Relaxed structures: CdHgTe2

Films of CdHgTe2 with (11-20) faces were cut to different thicknesses. Each has the bulk's composition, and bare surfaces. The in-plane lattice was held at the bulk's, and all atoms relaxed.

The (11-20) surface of CdHgTe2 (P3m1), 4.6 Å film, relaxed in PBEsol (VASP):
8
Lattice="7.9607 0 0 0 7.533 0 0 0 15.2981" pbc="T T F"
Te 6.551 1.084 6.251
Te 4.076 4.845 6.25
Cd 6.326 3.628 7.311
Hg 4.276 7.392 7.307
Cd 2.345 3.628 7.987
Hg 0.296 7.392 7.991
Te 2.57 1.084 9.047
Te 0.096 4.845 9.048

The (11-20) surface of CdHgTe2 (P3m1), 6.9 Å film, relaxed in PBEsol (VASP):
12
Lattice="7.9607 0 0 0 7.533 0 0 0 17.5961" pbc="T T F"
Te 6.802 0.993 6.312
Te 3.814 4.741 6.332
Cd 6.208 3.589 7.026
Hg 4.427 7.329 7.017
Hg 7.813 0.213 8.798
Te 2.64 1.049 8.798
Cd 2.754 3.913 8.798
Te 0.015 4.835 8.798
Cd 6.208 3.589 10.57
Hg 4.427 7.329 10.579
Te 6.802 0.993 11.284
Te 3.814 4.741 11.264

The (11-20) surface of CdHgTe2 (P3m1), 9.2 Å film, relaxed in PBEsol (VASP):
16
Lattice="7.9607 0 0 0 7.533 0 0 0 19.8942" pbc="T T F"
Te 6.741 0.985 6.288
Te 3.872 4.729 6.292
Cd 6.203 3.548 7.141
Hg 4.414 7.297 7.1
Hg 7.888 0.12 8.67
Cd 2.715 3.868 8.676
Te 2.639 1.024 8.844
Te 0.025 4.794 8.864
Te 4.005 4.794 11.03
Te 6.619 1.024 11.051
Hg 3.908 0.12 11.225
Cd 6.695 3.868 11.218
Cd 2.223 3.548 12.753
Hg 0.434 7.297 12.794
Te 2.761 0.985 13.606
Te 7.852 4.729 13.602
